Relaxed structures: ZrMo2O8

The amount of Zn in ZrMo2O8 was varied, by putting it in place of one Mo atom in cells of 33 and 22 atoms. In each cell the atoms and the lattice relaxed.

ZrMo2O8 (P-3m1), relaxed in r2SCAN+D3(BJ):
{"group": "P-3m1", "cell": {"a": 5.892, "c": 5.801}, "sites": [["Mo", "2d", "1/3", "2/3", 0.302], ["O", "2d", "1/3", "2/3", 0.595], ["O", "6i", 0.1676, 0.3353, 0.2029], ["Zr", "1a", 0, 0, 0]]}

ZrMo2O8 (P-3m1), relaxed in rVV10:
{"group": "P-3m1", "cell": {"a": 5.968, "c": 5.706}, "sites": [["Mo", "2d", "1/3", "2/3", 0.3076], ["O", "2d", "1/3", "2/3", 0.6095], ["O", "6i", 0.1675, 0.3349, 0.2074], ["Zr", "1a", 0, 0, 0]]}

Zn substituting for Mo in ZrMo2O8 (P-3m1), 16.7% Zn, spin-polarized, relaxed in r2SCAN+D3(BJ):
{"group": "R3", "cell": {"a": 10.418, "c": 14.712}, "sites": [["Mo", "3a", 0, 0, 0.5526], ["Mo", "3a", 0, 0, 0.8921], ["Mo", "9b", 0.0002, 0.3295, 0.112], ["O", "3a", 0, 0, 0.0738], ["O", "3a", 0, 0, 0.4358], ["O", "3a", 0, 0, 0.7766], ["O", "9b", 0.0011, 0.828, 0.254], ["O", "9b", 0.0018, 0.3314, 0.2279], ["O", "9b", 0.0043, 0.5019, 0.743], ["O", "9b", 0.0044, 0.8394, 0.5888], ["O", "9b", 0.1607, 0.3337, 0.4089], ["O", "9b", 0.1677, 0.1654, 0.9228], ["O", "9b", 0.1687, 0.3399, 0.7448], ["Zn", "3a", 0, 0, 0.2672], ["Zr", "9b", 0.0009, 0.6637, 0.9985]]}

Zn substituting for Mo in ZrMo2O8 (P-3m1), 16.7% Zn, spin-polarized, relaxed in rVV10:
{"group": "R3", "cell": {"a": 10.55, "c": 14.684}, "sites": [["Mo", "3a", 0, 0, 0.228], ["Mo", "3a", 0, 0, 0.8864], ["Mo", "9b", 0.0042, 0.3375, 0.1133], ["O", "3a", 0, 0, 0.1102], ["O", "3a", 0, 0, 0.3892], ["O", "3a", 0, 0, 0.7679], ["O", "9b", 0.0007, 0.4998, 0.0767], ["O", "9b", 0.0012, 0.3293, 0.5645], ["O", "9b", 0.0041, 0.8391, 0.9228], ["O", "9b", 0.0045, 0.8284, 0.5853], ["O", "9b", 0.1614, 0.3342, 0.7449], ["O", "9b", 0.1658, 0.6686, 0.9219], ["O", "9b", 0.1679, 0.3388, 0.0785], ["Zn", "3a", 0, 0, 0.5964], ["Zr", "9b", 0.0018, 0.6627, 0.3327]]}

Zn substituting for Mo in ZrMo2O8 (P-3m1), 25% Zn, spin-polarized, relaxed in r2SCAN+D3(BJ):
22
Lattice="6.0093 0 0 -3.0046 5.2042 0 0 0 9.9175" pbc="T T T"
Zr 0 0 0.071
Zn 0 3.469 1.149
O 0 1.653 1.266
O -1.573 4.378 1.266
O 1.573 4.378 1.266
O 3.005 1.735 1.545
Mo 3.005 1.735 3.244
O 0 3.469 3.694
O 1.53 0.883 3.799
O 4.48 0.883 3.799
O 3.005 3.438 3.799
Zr 0 0 4.934
O 0 1.747 6.054
O -1.492 4.331 6.054
O 1.492 4.331 6.054
Mo 0 3.469 6.549
O 3.005 1.735 6.591
O 0 3.469 8.249
Mo 3.005 1.735 8.299
O 1.528 0.882 8.817
O 4.482 0.882 8.817
O 3.005 3.44 8.817

Zn substituting for Mo in ZrMo2O8 (P-3m1), 25% Zn, spin-polarized, relaxed in rVV10:
22
Lattice="6.0135 0 0 -3.0068 5.2079 0 0 0 10.5236" pbc="T T T"
Zr 0 0 0.102
O 0 1.642 1.35
O -1.585 4.387 1.35
O 1.585 4.387 1.35
O 3.007 1.736 1.661
Zn 0 3.472 1.896
Mo 3.007 1.736 3.386
O 0 3.472 3.917
O 1.52 0.877 3.951
O 4.494 0.877 3.951
O 3.007 3.453 3.951
Zr 0 0 5.152
O 0 1.725 6.296
O -1.513 4.346 6.296
O 1.513 4.346 6.296
Mo 0 3.472 6.783
O 3.007 1.736 7.148
O 0 3.472 8.496
Mo 3.007 1.736 8.878
O 1.519 0.877 9.428
O 4.494 0.877 9.428
O 3.007 3.454 9.428
